Crystal record: CuNiSb (P4/nmm)

This crystal was built from RhNiSb (P4/nmm) by replacing Rh by Cu.

Our DFT code relaxed the cell in r2SCAN, with our DFT code's soft PAW datasets, plane waves to 500 eV, Gaussian smearing of 0.1 eV. A copy was also relaxed with the hybrid HSE06 (our DFT code).

Computing times, on virtual CPUs of a shared Intel Xeon server
Method | k-points | One run
r2SCAN (our DFT code) | 9×9×5 | 1.8 min on 1 CPU
r2SCAN+rVV10 (our DFT code) | 9×9×5 | 67 s on 1 CPU
HSE06 (our DFT code) | 7×7×4 | 3.3 min on 2 CPUs
HSEsol (our DFT code) | 7×7×4 | 3.5 min on 2 CPUs
PBEsol+DMFT (w2dynamics) | 12×12×8 | not given
One run is the wall time to compute the 6-atom cell from scratch, at fixed geometry with those k-points, plus any analysis of its bands, orbitals and charges, which differs between methods. DMFT's k-points and times are for primitive cells, which can have fewer atoms, and one run covers its bands and all the iterations of its loop.

The properties listed below are for a state with no moment on Ni. The plasma energy is the unscreened one, from the bands' slopes on the Fermi surface, which was sampled on a fine grid of its own, and not on the k-mesh. It is not the plasmon's energy, which is shifted by transitions between bands. Among metals that have been measured, Drude fits to optical data mostly come within 10% of such values for simple and noble metals. They are up to about 40% lower for transition metals and their compounds, and lower still for strongly correlated ones. The mean over directions is a root mean square. The resistivity is only the part that phonons cause in a perfect, ordered crystal, by the Boltzmann equation with harmonic phonons and no thermal expansion. In tests, half of 74 compounds measured 1.1 to 2 times r2SCAN's value, or 1.2 to 2.1 times PBEsol's, in part from their defects. A quarter measured more, carbides often several times as much, and a few about a third less than was computed. The mean over directions is the inverse of the mean conductivity, and is near a polycrystal's value. HSE06 tends to make a metal's bands too wide and its moments too large, so a GGA is often nearer to measurement.

The crystal is tetragonal (P4/nmm). Its primitive cell in POSCAR format:
CuNiSb
1.0
3.9505 0 0
0 3.9505 0
0 0 5.9029
Ni Cu Sb
2 2 2
Direct
0 0 0
0.5 0.5 0
0.5 0 0.2708
0 0.5 0.7292
0.5 0 0.7171
0 0.5 0.2829

Property | r2SCAN | HSE06
Formation energy (eV/atom) | −0.089 | −0.159
Volume per atom (Å³) | 15.35 | 15.46
Resistivity from phonons at 300 K (mean over directions), in μΩ cm | 14.8 | n/a
Drude plasma energy (mean over directions), in eV | 5.83 | n/a

It has no band gap in r2SCAN. It has none in HSE06 or HSEsol either. VdW-DF2 in the program VASP disagrees on the volume per atom, giving 17.87 Å³. Dynamical mean-field theory (PBEsol+DMFT in w2dynamics; U = 8.5 eV and J = 0.93 eV on Ni d; a static U of 2 eV on Sb p) describes the paramagnet at 600 K. Such results depend on U and J, and some true Mott insulators stay metals. The paramagnet is a Fermi liquid. It has a mass enhancement of 1.2 and no large unscreened d moment.

At 0 K, r2SCAN finds no imaginary vibration in a supercell of 108 atoms.